Relaxed structures: Sr2Cu3InO7

Hydrostatic pressure was applied to Sr2Cu3InO7. The atoms and the lattice relaxed at each pressure.

Sr2Cu3InO7 (Pmmm), at 2 GPa, relaxed in PBE:
{"group": "Pmmm", "cell": {"a": 3.648, "b": 3.875, "c": 11.456}, "sites": [["Cu", "1a", 0, 0, 0], ["Cu", "2q", 0, 0, 0.3489], ["In", "1h", 0.5, 0.5, 0.5], ["O", "1e", 0, 0.5, 0], ["O", "2q", 0, 0, 0.1633], ["O", "2r", 0, 0.5, 0.375], ["O", "2s", 0.5, 0, 0.3837], ["Sr", "2t", 0.5, 0.5, 0.1775]]}

Sr2Cu3InO7 (Pmmm), at 4 GPa, relaxed in PBE:
{"group": "Pmmm", "cell": {"a": 3.632, "b": 3.862, "c": 11.373}, "sites": [["Cu", "1a", 0, 0, 0], ["Cu", "2q", 0, 0, 0.3488], ["In", "1h", 0.5, 0.5, 0.5], ["O", "1e", 0, 0.5, 0], ["O", "2q", 0, 0, 0.1638], ["O", "2r", 0, 0.5, 0.3743], ["O", "2s", 0.5, 0, 0.3835], ["Sr", "2t", 0.5, 0.5, 0.1779]]}

Sr2Cu3InO7 (Pmmm), at 8 GPa, relaxed in PBE:
{"group": "Pmmm", "cell": {"a": 3.604, "b": 3.839, "c": 11.227}, "sites": [["Cu", "1a", 0, 0, 0], ["Cu", "2q", 0, 0, 0.3489], ["In", "1h", 0.5, 0.5, 0.5], ["O", "1e", 0, 0.5, 0], ["O", "2q", 0, 0, 0.1646], ["O", "2r", 0, 0.5, 0.3733], ["O", "2s", 0.5, 0, 0.3833], ["Sr", "2t", 0.5, 0.5, 0.1785]]}
